Crystal record: Y2CuGa (Fm-3m)

The starting structure is a calculated one from the Alexandria database (agm002146498).

How was it computed?
r2SCAN: meta-GGA DFT (our DFT code), gave the structure
HSE06: hybrid DFT (our DFT code), relaxed for itself

Computing times, on virtual CPUs of a shared AMD EPYC server
Method | k-points | One run
r2SCAN (our DFT code) | 10×10×10 | 23 s on 1 CPU
SCAN (VASP) | 10×10×10 | not given
OFR2 (VASP) | 10×10×10 | not given
HSE06 (our DFT code) | 8×8×8 | 28 s on 4 CPUs
N12-SX (VASP) | 8×8×8 | not given
One run is the wall time to compute the 4-atom cell from scratch, at fixed geometry with those k-points, plus any analysis of its bands, orbitals and charges, which differs between methods. N12-SX (VASP) takes its exact exchange from every second k-point along each axis.

The plasma energy is the unscreened one, from the bands' slopes on the Fermi surface, which was sampled on a fine grid of its own, and not on the k-mesh. It is not the plasmon's energy, which is shifted by transitions between bands. Among metals that have been measured, Drude fits to optical data mostly come within 10% of such values for simple and noble metals. They are up to about 40% lower for transition metals and their compounds, and lower still for strongly correlated ones. The resistivity is only the part that phonons cause in a perfect, ordered crystal, by the Boltzmann equation with harmonic phonons and no thermal expansion. ABINIT's is scaled to our DFT code's PBEsol plasma energy. In tests, half of 74 compounds measured 1.1 to 2 times r2SCAN's value, or 1.2 to 2.1 times PBEsol's, in part from their defects. A quarter measured more, carbides often several times as much, and a few about a third less than was computed. HSE06 tends to make a metal's bands too wide and its moments too large, so a GGA is often nearer to measurement.

Where are the atoms?
The crystal is cubic (Fm-3m). Its primitive cell in fractional coordinates:
a, b, c = 4.992, 4.992, 4.992 Å; α, β, γ = 60°, 60°, 60°
Cu 0 0 0
Ga 0.5 0.5 0.5
Y 0.25 0.25 0.25
Y 0.75 0.75 0.75

What is known of its stability?
At 0 K, r2SCAN finds no imaginary vibration in a supercell of 32 atoms.

What does the calculation predict?
Property | r2SCAN | HSE06
Formation energy (eV/atom) | −0.479 | −0.509
Volume per atom (Å³) | 21.99 | 22.29
Resistivity from phonons at 300 K (mean over directions), in μΩ cm | 64.0 | n/a
Drude plasma energy (mean over directions), in eV | 3.20 | n/a

It has no band gap in r2SCAN, and the states at the Fermi level are mainly Y d. It has none in HSE06 or N12-SX either. In ABINIT, PBEsol gives a resistivity from phonons at 300 K (mean over directions) of 125.2 μΩ cm (while in our DFT code it gives 112.0 μΩ cm). PBEsol in our DFT code disagrees on the resistivity from phonons at 300 K (mean over directions), giving 112.0 μΩ cm.